Relaxed structures: Zn5Se4Te

One point defect at a time was put into Zn5Se4Te: Zn interstitial; Li interstitial. The perfect cell has 30 atoms. Its lattice was held, and the atoms relaxed.

Zn5Se4Te (Imm2), relaxed in r2SCAN:
{"group": "Imm2", "cell": {"a": 4.075, "b": 20.362, "c": 5.744}, "sites": [["Se", "4d", 0, 0.2028, 0.7508], ["Se", "4d", 0, 0.3966, 0.7492], ["Te", "2a", 0, 0, 0.7505], ["Zn", "2b", 0, 0.5, 0.9709], ["Zn", "4d", 0, 0.1065, 0.007], ["Zn", "4d", 0, 0.3001, 0.0073]]}

A neutral Zn interstitial in Zn5Se4Te (Imm2), 30-atom cell, relaxed in r2SCAN:
31
Lattice="4.0749 0 5.7436 -8.1498 0 5.7436 2.0374 -10.1808 2.8718" pbc="T T T"
Te -0.011 -0.021 1.451
Zn 2.018 -8.023 2.896
Zn 2.009 -0.006 3.07
Se 2.034 -6.029 4.29
Se -1.921 -5.92 4.264
Se -2.042 -2.058 4.338
Se 2.039 -2.126 4.303
Zn -4.085 -6.223 5.582
Zn 4.019 -6.053 5.709
Zn 0.038 -6.032 5.681
Zn -4.081 -2.259 5.691
Zn 0.007 -2.224 5.689
Zn 0.019 -10.149 5.942
Se -0.005 -8.027 7.123
Se -4.097 -4.228 7.093
Se 4.11 -8.058 7.161
Se 0.002 -4.114 7.212
Se 4.076 -4.09 7.176
Te -4.101 -0.12 7.211
Te 0.053 -0.047 7.16
Se -4.077 -8.143 7.323
Zn 2.109 -7.912 8.536
Zn -6.091 -4.074 8.535
Zn -2.107 -4.058 8.501
Zn 2.067 -3.969 8.563
Zn -2.071 -7.971 8.665
Zn -2.02 -0.086 8.891
Se -2.175 -5.931 10.038
Zn 0.036 -8.289 10.05
Se -2.042 -2.165 10.065
Zn -4.083 -2.168 11.437

A neutral Zn interstitial in Zn5Se4Te (Imm2), 30-atom cell, relaxed in PBEsol:
31
Lattice="4.0502 0 5.7074 -8.1003 0 5.7073 2.0251 -10.1197 2.8537" pbc="T T T"
Te -0.007 -0.02 1.433
Zn 2.005 -7.973 2.871
Zn 1.994 -0.006 3.052
Se -1.934 -5.901 4.246
Se 2.024 -5.992 4.261
Se -2.028 -2.053 4.309
Se 2.025 -2.11 4.281
Zn -4.055 -6.132 5.596
Zn 0.032 -6.011 5.638
Zn 4.001 -6.024 5.67
Zn -4.057 -2.232 5.65
Zn 0.006 -2.223 5.655
Zn 0.02 -10.099 5.897
Se -0.008 -7.99 7.074
Se 4.08 -8.011 7.118
Se -4.067 -4.173 7.076
Se 4.051 -4.072 7.132
Te 0.058 -0.059 7.107
Se -4.055 -8.077 7.25
Se 0.003 -4.106 7.165
Te -4.086 -0.112 7.158
Zn 2.086 -7.894 8.485
Zn -6.062 -4.041 8.49
Zn -2.076 -4.033 8.463
Zn 2.051 -3.955 8.51
Zn -2.058 -7.942 8.593
Zn -2.004 -0.081 8.8
Zn 0.031 -8.196 9.995
Se -2.133 -5.914 9.983
Se -2.03 -2.142 9.999
Zn -4.057 -2.158 11.365

A neutral Li interstitial in Zn5Se4Te (Imm2), 30-atom cell, relaxed in r2SCAN:
31
Lattice="4.0749 0 5.7436 -8.1498 0 5.7436 2.0374 -10.1808 2.8718" pbc="T T T"
Te -0.005 -0.003 1.444
Zn 2.005 -4.067 2.864
Zn 2.039 -0.027 3.032
Zn -2.029 -0.006 3.077
Se -2.056 -6.086 4.32
Se 2.035 -6.063 4.31
Se -2.026 -2.129 4.3
Se 2.035 -2.101 4.33
Zn -0.004 -6.11 5.719
Zn -4.042 -2.159 5.682
Zn -0.013 -2.17 5.697
Zn 4.054 -2.184 5.729
Zn -4.093 -5.914 5.785
Se -4.148 -8.073 7.082
Se 4.138 -8.081 7.131
Se 0.013 -8.078 7.221
Se 0.01 -4.125 7.169
Se 4.073 -4.15 7.186
Se -4.07 -4.036 7.256
Zn -2.17 -8.01 8.445
Zn 2.169 -8.016 8.496
Zn -6.116 -8.017 8.589
Zn -1.996 -4.089 8.579
Zn 2.029 -4.1 8.571
Zn -2.056 -0.141 8.823
Te -2.039 -10.169 10.021
Li -0.009 -8.12 10.045
Se -2.014 -6.087 10.025
Te 2.047 -10.179 10.065
Se -2.035 -2.171 10.106
Zn -4.065 -6.094 11.421

A neutral Li interstitial in Zn5Se4Te (Imm2), 30-atom cell, relaxed in PBEsol:
31
Lattice="4.0502 0 5.7074 -8.1003 0 5.7073 2.0251 -10.1197 2.8537" pbc="T T T"
Te -0.006 -0.003 1.434
Zn 1.993 -4.043 2.844
Zn 2.025 -0.026 3.015
Zn -2.017 -0.005 3.059
Se -2.042 -6.047 4.293
Se 2.021 -6.024 4.284
Se -2.013 -2.116 4.271
Se 2.023 -2.087 4.303
Zn -4.018 -2.147 5.644
Zn -0.004 -6.075 5.683
Zn -4.066 -5.886 5.747
Zn -0.013 -2.157 5.659
Zn 4.03 -2.17 5.693
Se -4.122 -8.026 7.041
Se 4.113 -8.033 7.086
Se 0.01 -4.101 7.123
Se 4.048 -4.126 7.14
Te 0.012 0 7.146
Se 0.014 -8.03 7.175
Se -4.047 -4.013 7.209
Zn -2.15 -7.962 8.399
Zn 2.152 -7.969 8.448
Zn -6.08 -7.968 8.537
Zn -1.984 -4.064 8.522
Zn 2.017 -4.076 8.515
Zn -2.043 -0.133 8.765
Te -2.029 -10.109 9.956
Li -0.008 -8.073 9.982
Se -2.002 -6.048 9.964
Se -2.025 -2.155 10.041
Zn -4.041 -6.059 11.348
